Relaxed structures: TiVAl2

Films of TiVAl2 with (110) faces were cut to different thicknesses. Each has the bulk's composition, and bare surfaces. The in-plane lattice was held at the bulk's, and all atoms relaxed.

TiVAl2 (P4/mmm), relaxed in r2SCAN+rVV10:
{"group": "P4/mmm", "cell": {"a": 2.73, "c": 8.021}, "sites": [["Al", "2h", 0.5, 0.5, 0.2598], ["Ti", "1a", 0, 0, 0], ["V", "1b", 0, 0, 0.5]]}

The (110) surface of TiVAl2 (P4/mmm), 3.8 Å film, spin-polarized, relaxed in r2SCAN:
8
Lattice="8.0352 0 0 0 3.8673 0 0 0 14.9231" pbc="T T F"
Al 2.064 0 6.482
Al 5.971 0 6.482
Ti 0 1.934 6.503
V 4.018 1.934 6.671
V 4.018 0 8.252
Ti 0 0 8.42
Al 2.064 1.934 8.441
Al 5.971 1.934 8.441

The (110) surface of TiVAl2 (P4/mmm), 3.8 Å film, spin-polarized, relaxed in PBEsol:
8
Lattice="7.9983 0 0 0 3.8463 0 0 0 14.9231" pbc="T T F"
Al 2.053 0 6.473
Al 5.945 0 6.473
Ti 0 1.923 6.509
V 3.999 1.923 6.678
V 3.999 0 8.246
Ti 0 0 8.414
Al 2.053 1.923 8.45
Al 5.945 1.923 8.45

The (110) surface of TiVAl2 (P4/mmm), 3.8 Å film, spin-polarized, relaxed in r2SCAN+rVV10:
8
Lattice="8.0214 0 0 0 3.8603 0 0 0 14.9231" pbc="T T F"
Al 2.061 0 6.479
Al 5.961 0 6.479
Ti 0 1.93 6.502
V 4.011 1.93 6.67
V 4.011 0 8.254
Ti 0 0 8.421
Al 2.061 1.93 8.444
Al 5.961 1.93 8.444

The (110) surface of TiVAl2 (P4/mmm), 5.8 Å film, spin-polarized, relaxed in r2SCAN (doubtful):
12
Lattice="8.0352 0 0 0 3.8673 0 0 0 16.8463" pbc="T T F"
Al 2.061 0 6.441
Al 5.974 0 6.441
Ti 0 1.934 6.438
V 4.018 1.934 6.665
Ti 0 0 8.423
V 4.018 0 8.423
Al 2.007 1.934 8.423
Al 6.028 1.934 8.423
V 4.018 1.934 10.182
Al 2.061 0 10.406
Al 5.974 0 10.406
Ti 0 1.934 10.408

The (110) surface of TiVAl2 (P4/mmm), 5.8 Å film, spin-polarized, relaxed in PBEsol:
12
Lattice="7.9983 0 0 0 3.8463 0 0 0 16.8463" pbc="T T F"
Al 2.075 0 6.465
Al 5.923 0 6.465
Ti 0 1.923 6.468
V 3.999 1.923 6.769
Ti 0 0 8.423
V 3.999 0 8.423
Al 1.986 1.923 8.423
Al 6.012 1.923 8.423
V 3.999 1.923 10.078
Al 2.075 0 10.381
Al 5.923 0 10.381
Ti 0 1.923 10.378

The (110) surface of TiVAl2 (P4/mmm), 5.8 Å film, spin-polarized, relaxed in r2SCAN+rVV10 (doubtful):
12
Lattice="8.0214 0 0 0 3.8603 0 0 0 16.8463" pbc="T T F"
Al 2.059 0 6.439
Al 5.963 0 6.439
Ti 0 1.93 6.438
V 4.011 1.93 6.666
Ti 0 0 8.423
V 4.011 0 8.423
Al 2.004 1.93 8.423
Al 6.018 1.93 8.423
V 4.011 1.93 10.18
Al 2.059 0 10.408
Al 5.963 0 10.408
Ti 0 1.93 10.408

The (110) surface of TiVAl2 (P4/mmm), 7.7 Å film, relaxed in r2SCAN:
16
Lattice="8.0352 0 0 0 3.8673 0 0 0 18.7694" pbc="T T F"
Ti 0 1.934 6.448
Al 2.099 0 6.46
Al 5.936 0 6.46
V 4.018 1.934 6.738
Ti 0 0 8.394
V 4.018 0 8.438
Al 2.028 1.934 8.399
Al 6.007 1.934 8.399
V 4.018 1.934 10.331
Al 2.028 0 10.37
Al 6.007 0 10.37
Ti 0 1.934 10.376
V 4.018 0 12.031
Ti 0 0 12.321
Al 2.099 1.934 12.309
Al 5.936 1.934 12.309

The (110) surface of TiVAl2 (P4/mmm), 7.7 Å film, relaxed in PBEsol:
16
Lattice="7.9983 0 0 0 3.8463 0 0 0 18.7694" pbc="T T F"
Al 2.095 0 6.465
Al 5.903 0 6.465
Ti 0 1.923 6.479
V 3.999 1.923 6.771
Ti 0 0 8.407
Al 2.015 1.923 8.408
Al 5.984 1.923 8.408
V 3.999 0 8.459
V 3.999 1.923 10.311
Al 2.015 0 10.362
Al 5.984 0 10.362
Ti 0 1.923 10.362
V 3.999 0 11.998
Ti 0 0 12.291
Al 2.095 1.923 12.305
Al 5.903 1.923 12.305

The (110) surface of TiVAl2 (P4/mmm), 7.7 Å film, relaxed in r2SCAN+rVV10:
16
Lattice="8.0214 0 0 0 3.8603 0 0 0 18.7694" pbc="T T F"
Ti 0 1.93 6.448
Al 2.097 0 6.459
Al 5.925 0 6.459
V 4.011 1.93 6.739
Ti 0 0 8.395
V 4.011 0 8.441
Al 2.024 1.93 8.4
Al 5.998 1.93 8.4
V 4.011 1.93 10.328
Al 2.024 0 10.369
Al 5.998 0 10.369
Ti 0 1.93 10.375
V 4.011 0 12.03
Ti 0 0 12.321
Al 2.097 1.93 12.311
Al 5.925 1.93 12.311

The (110) surface of TiVAl2 (P4/mmm), 9.6 Å film, relaxed in r2SCAN:
20
Lattice="8.0352 0 0 0 3.8673 0 0 0 20.6926" pbc="T T F"
Al 2.099 0 6.464
Al 5.937 0 6.464
Ti 0 1.934 6.464
V 4.018 1.934 6.706
Ti 0 0 8.399
V 4.018 0 8.439
Al 2.051 1.934 8.393
Al 5.985 1.934 8.393
Al 2.07 0 10.346
Al 5.965 0 10.346
Ti 0 1.934 10.346
V 4.018 1.934 10.346
Ti 0 0 12.294
V 4.018 0 12.254
Al 2.051 1.934 12.3
Al 5.985 1.934 12.3
V 4.018 1.934 13.987
Al 2.099 0 14.229
Al 5.937 0 14.229
Ti 0 1.934 14.228

The (110) surface of TiVAl2 (P4/mmm), 9.6 Å film, relaxed in PBEsol:
20
Lattice="7.9983 0 0 0 3.8463 0 0 0 20.6926" pbc="T T F"
Al 2.094 0 6.478
Al 5.905 0 6.478
Ti 0 1.923 6.498
V 3.999 1.923 6.758
Ti 0 0 8.416
Al 2.034 1.923 8.411
Al 5.965 1.923 8.411
V 3.999 0 8.466
Al 2.053 0 10.346
Al 5.945 0 10.346
Ti 0 1.923 10.346
V 3.999 1.923 10.346
V 3.999 0 12.226
Ti 0 0 12.276
Al 2.034 1.923 12.282
Al 5.965 1.923 12.282
V 3.999 1.923 13.935
Al 2.094 0 14.214
Al 5.905 0 14.214
Ti 0 1.923 14.194

The (110) surface of TiVAl2 (P4/mmm), 9.6 Å film, relaxed in r2SCAN+rVV10:
20
Lattice="8.0214 0 0 0 3.8603 0 0 0 20.6926" pbc="T T F"
Al 2.096 0 6.464
Al 5.925 0 6.464
Ti 0 1.93 6.466
V 4.011 1.93 6.709
Ti 0 0 8.401
V 4.011 0 8.443
Al 2.047 1.93 8.395
Al 5.975 1.93 8.395
Al 2.066 0 10.346
Al 5.956 0 10.346
Ti 0 1.93 10.346
V 4.011 1.93 10.346
V 4.011 0 12.249
Ti 0 0 12.291
Al 2.047 1.93 12.297
Al 5.975 1.93 12.297
V 4.011 1.93 13.984
Al 2.096 0 14.229
Al 5.925 0 14.229
Ti 0 1.93 14.226
